Relaxed structures: GeSb2Te4

Sheets with different numbers of (0001) layers were taken from layered GeSb2Te4, stacked as in the bulk. Each sheet stands free in vacuum, and its atoms and in-plane lattice relaxed.

GeSb2Te4 (R3m), relaxed in rev-vdW-DF2 (CP2K):
{"group": "R3m", "cell": {"a": 4.333, "c": 41.794}, "sites": [["Ge", "3a", 0, 0, 0.5698], ["Sb", "3a", 0, 0, 0.4279], ["Sb", "3a", 0, 0, 0.9974], ["Te", "3a", 0, 0, 0.136], ["Te", "3a", 0, 0, 0.2885], ["Te", "3a", 0, 0, 0.7115], ["Te", "3a", 0, 0, 0.8688]]}

A sheet of GeSb2Te4 (R3m), 1 layer, relaxed in rev-vdW-DF2 (CP2K):
7
Lattice="4.2829 0 0 -2.1415 3.7091 0 0 0 24.1935" pbc="T T F"
Te 0 0 6.435
Ge 2.141 1.236 7.879
Te 0 2.473 10.124
Sb 0 0 11.898
Te 2.141 1.236 13.946
Sb 0 2.473 15.997
Te 0 0 17.756

A sheet of GeSb2Te4 (R3m), 2 layers, relaxed in rev-vdW-DF2 (CP2K):
14
Lattice="4.3047 0 0 -2.1523 3.728 0 0 0 38.1598" pbc="T T F"
Te 0 0 6.39
Ge 2.152 1.243 7.825
Te 0 2.485 10.062
Sb 0 0 11.823
Te 2.152 1.243 13.86
Sb 0 2.485 15.904
Te 0 0 17.661
Te 2.152 1.243 20.515
Ge 0 2.485 21.959
Te 0 0 24.168
Sb 2.152 1.243 25.938
Te 0 2.485 27.961
Sb 0 0 30.013
Te 2.152 1.243 31.754
